Relaxed structures: Cd3Zn2S5

In Cd3Zn2S5, every Cd atom was replaced by Be or Mg. Each began in the structure of Cd3Zn2S5, and the atoms and the lattice relaxed within its symmetry.

Be3Zn2S5 (R3m), relaxed in PBEsol:
{"group": "R3m", "cell": {"a": 3.567, "c": 44.001}, "sites": [["Be", "3a", 0, 0, 0.1956], ["Be", "3a", 0, 0, 0.4042], ["Be", "3a", 0, 0, 0.7998], ["S", "3a", 0, 0, 0.1481], ["S", "3a", 0, 0, 0.3569], ["S", "3a", 0, 0, 0.5438], ["S", "3a", 0, 0, 0.7523], ["S", "3a", 0, 0, 0.9506], ["Zn", "3a", 0, 0, 0.0026], ["Zn", "3a", 0, 0, 0.5961]]}

Mg3Zn2S5 (R3m), relaxed in r2SCAN:
{"group": "R3m", "cell": {"a": 3.92, "c": 48.222}, "sites": [["Mg", "3a", 0, 0, 0.2021], ["Mg", "3a", 0, 0, 0.3978], ["Mg", "3a", 0, 0, 0.7999], ["S", "3a", 0, 0, 0.1513], ["S", "3a", 0, 0, 0.3469], ["S", "3a", 0, 0, 0.5531], ["S", "3a", 0, 0, 0.7491], ["S", "3a", 0, 0, 0.9499], ["Zn", "3a", 0, 0, 0.6015], ["Zn", "3a", 0, 0, 0.9983]]}

Mg3Zn2S5 (R3m), relaxed in PBEsol:
{"group": "R3m", "cell": {"a": 3.903, "c": 48.123}, "sites": [["Mg", "3a", 0, 0, 0.2002], ["Mg", "3a", 0, 0, 0.6026], ["Mg", "3a", 0, 0, 0.7977], ["S", "3a", 0, 0, 0.05], ["S", "3a", 0, 0, 0.251], ["S", "3a", 0, 0, 0.4465], ["S", "3a", 0, 0, 0.6535], ["S", "3a", 0, 0, 0.8485], ["Zn", "3a", 0, 0, 0.0018], ["Zn", "3a", 0, 0, 0.3982]]}

Mg3Zn2S5 (R3m), held on the lattice of Cd3Zn2S5, relaxed in r2SCAN:
{"group": "R3m", "cell": {"a": 4.001, "c": 49.711}, "sites": [["Mg", "3a", 0, 0, 0.2001], ["Mg", "3a", 0, 0, 0.6023], ["Mg", "3a", 0, 0, 0.7978], ["S", "3a", 0, 0, 0.05], ["S", "3a", 0, 0, 0.2508], ["S", "3a", 0, 0, 0.4467], ["S", "3a", 0, 0, 0.6531], ["S", "3a", 0, 0, 0.8485], ["Zn", "3a", 0, 0, 0.0021], ["Zn", "3a", 0, 0, 0.3987]]}

Mg3Zn2S5 (R3m), held on the lattice of Cd3Zn2S5, relaxed in PBEsol:
{"group": "R3m", "cell": {"a": 3.971, "c": 49.267}, "sites": [["Mg", "3a", 0, 0, 0.2001], ["Mg", "3a", 0, 0, 0.6026], ["Mg", "3a", 0, 0, 0.7976], ["S", "3a", 0, 0, 0.05], ["S", "3a", 0, 0, 0.2509], ["S", "3a", 0, 0, 0.4463], ["S", "3a", 0, 0, 0.6535], ["S", "3a", 0, 0, 0.8484], ["Zn", "3a", 0, 0, 0.0021], ["Zn", "3a", 0, 0, 0.3984]]}
